Crystal record: CaSmCrO4 (Cmc21)

The starting structure is Materials Project mp-1227138.

Method
VASP relaxed the atoms and the lattice in PBE+U, with PBE PAW potentials (O, Ca_pv, Cr_pv, Sm_3), a 520 eV cutoff, Gaussian smearing of 0.05 eV, U = 3.7 eV on Cr d and 4×4×2 k-points along the computed cell's own vectors. r2SCAN was run once at that geometry, with no U, from the same starting spins. Its potential for Cr has the 3p shell in the core. The spins are collinear and spin–orbit coupling is left out, so no moment has an orbital part. An atom's moment is the part within a sphere round it, so the atoms' moments needn't add up to the cell's. In a test, such moments on V to Ni lay typically 0.2 to 0.4 μB from measured ordered moments. In a test, a search of spin orders like the one below ended with antiparallel spins for three in four known antiferromagnets, and with parallel ones for seven in eight ferromagnets.

Computing times, on virtual CPUs of a shared Intel Xeon server
Method | k-points | Work | Runs | Total CPU time
PBE+U (VASP) | 4×4×2 | 1 cell of 28 atoms, relaxed | 8 | 5.2 h
r2SCAN (VASP) | 4×4×2 | 1 cell of 28 atoms, fixed geometry | 1 | 75 min
A total includes any relaxation, mostly from another method's geometry, and further runs for band edges, spin states, other properties or references, whose cells and meshes can differ.

A machine-learned potential finds that the relaxed structure, once disturbed, distorts and gains about 9 meV per atom or more. The 4f electrons of Sm are frozen in the core, as in Sm³⁺, so no computed moment includes theirs. By Hund's rules the free ion has 0.71 μB, from spin and orbit together, and a crystal's field can lower that. The PBE+U formation energy is against the pure elements, each relaxed by the same method but with no U on Cr. It includes the fitted corrections of Wang et al. (2021) that the Materials Project uses: −0.687 eV for each O and −1.999 eV for each Cr. In a test on known compounds, such values lay typically 0.05 eV per atom from measured enthalpies, and over 0.18 in one case of ten. It doesn't show whether the crystal is stable against other compounds.

Results
Property | Method and value
Net spin moment of the 28-atom cell, without the 4f electrons of Sm | PBE+U gives 0.00 μB, r2SCAN gives 0.00 μB
Formation energy | PBE+U gives −3.174 eV/atom
Volume | PBE+U gives 12.75 Å³ per atom

In PBE+U the state given has antiparallel spins that cancel, and a gap at the computed k-points. Its spins started with sizes of 4 μB on Cr. The cell was doubled to hold this order. The crystal was first relaxed from a start with parallel spins, and two other patterns of signs were then tried at that geometry. The lower lay 51 meV per atom of Cr below the first state, so it was relaxed in its turn and is the one given. The first had parallel spins, with a net moment of 12.00 μB for this cell. An order that wasn't tried may lie lower. The relaxation kept the symmetry of the atoms and their starting spins. Any distortions of under 0.02 Å were then averaged out.

Structure
The crystal is orthorhombic (Cmc21). Its 28-atom cell in fractional coordinates:
a, b, c = 5.391, 5.618, 11.786 Å; α, β, γ = 90°, 90°, 90°
O 0.7508 0.2498 0.7733
O 0.2492 0.7498 0.2267
O 0.7508 0.7498 0.2267
O 0.2492 0.2498 0.7733
O 0.5 0.4323 0.5817
O 0.5 0.5715 0.925
O 0.5 0.9323 0.4183
O 0.5 0.0715 0.075
O 0.2508 0.2498 0.2733
O 0.7492 0.7498 0.7267
O 0.2508 0.7498 0.7267
O 0.7492 0.2498 0.2733
O 0 0.4323 0.0817
O 0 0.5715 0.425
O 0 0.9323 0.9183
O 0 0.0715 0.575
Ca 0.5 0.5181 0.3968
Ca 0.5 0.0181 0.6032
Ca 0 0.5181 0.8968
Ca 0 0.0181 0.1032
Cr 0.5 0.4981 0.7496
Cr 0.5 0.9981 0.2504
Cr 0 0.4981 0.2496
Cr 0 0.9981 0.7504
Sm 0.5 0.4805 0.1114
Sm 0.5 0.9805 0.8886
Sm 0 0.4805 0.6114
Sm 0 0.9805 0.3886

Spin moments in μB, without the 4f electrons of Sm, in the same order of atoms:
PBE+U: 0.00 0.00 0.00 0.00 −0.02 −0.01 −0.02 −0.01 0.00 0.00 0.00 0.00 0.02 0.01 0.02 0.01 0.00 0.00 0.00 0.00 2.86 2.86 −2.86 −2.86 0.00 0.00 0.00 0.00
r2SCAN: 0.00 0.00 0.00 0.00 0.00 −0.01 0.00 −0.01 0.00 0.00 0.00 0.00 0.00 0.01 0.00 0.01 0.00 0.00 0.00 0.00 2.77 2.77 −2.77 −2.77 0.00 0.00 0.00 0.00